Monoclinic Tl2Bi2TeSe3 from first principles

This crystal was modelled from TlBiSe2 (R-3m) by replacing 25% of the Se by Te in an ordered pattern.

VASP relaxed the cell in PBEsol, with PBE PAW potentials (Se, Te, Tl_d, Bi_d), a 450 eV cutoff, Gaussian smearing of 0.02 eV. A copy was also relaxed with the machine-learned potential PET-OMAD-S.

Computing times, on virtual CPUs of a shared server
Method | k-points | One run
PBEsol (VASP) | 6×4×6 | 4.4 min on 1 CPU
PET-OMAD-S | n/a | under 1 s on 1 CPU
One run is the wall time to compute the 8-atom cell from scratch, at fixed geometry with those k-points, plus any analysis of its bands, orbitals and charges, which differs between methods.

Spin-orbit coupling is left out of the properties listed below, though the crystal holds Bi, Te and Tl. The thermal expansion is from quasi-harmonic theory to first order, for the perfect crystal. Against 85 measured crystals, PBEsol's mean coefficient was typically 8% off in insulators and 12% in metals, mostly too low, and one time in ten a quarter off or more. The phonons were computed in supercells, with k-meshes of their own. The learned potential's expansion is only a rough guide: typically 10% off PBEsol's, and at times a third or more.

Property | PBEsol | PET-OMAD-S
Band gap (eV) | 0.08 | n/a
Formation energy (eV/atom) | −0.379 | −0.383
Volume per atom (Å³) | 29.97 | 29.83
Mean linear thermal expansion coefficient at 300 K (10⁻⁶/K) | 20.0 | 22.3

The PBEsol gap is so narrow that the bands may be crossed or inverted. PBE in the program Quantum ESPRESSO disagrees on the band gap, giving 0.34 eV.

At 0 K, PBEsol finds no imaginary vibration at the zone centre. Its PBEsol energy of mixing from TlBiSe2 and TlBiTe2 in the R-3m structure is +6 meV/atom.

The crystal is monoclinic (Cm). Its primitive cell in POSCAR format:
Tl2Bi2TeSe3
1.0
2.1525 -3.7282 0
6.4447 3.7208 0.0114
-2.1402 1.2498 7.4828
Te Se Tl Bi
1 3 2 2
Direct
0.6159 0.8731 0.2317
0.106 0.3661 0.212
0.3812 0.1275 0.7624
0.8925 0.6307 0.7849
0.7528 0.2666 0.5055
0.2595 0.7384 0.519
0.994 0.0061 0.988
0.4982 0.4915 0.9965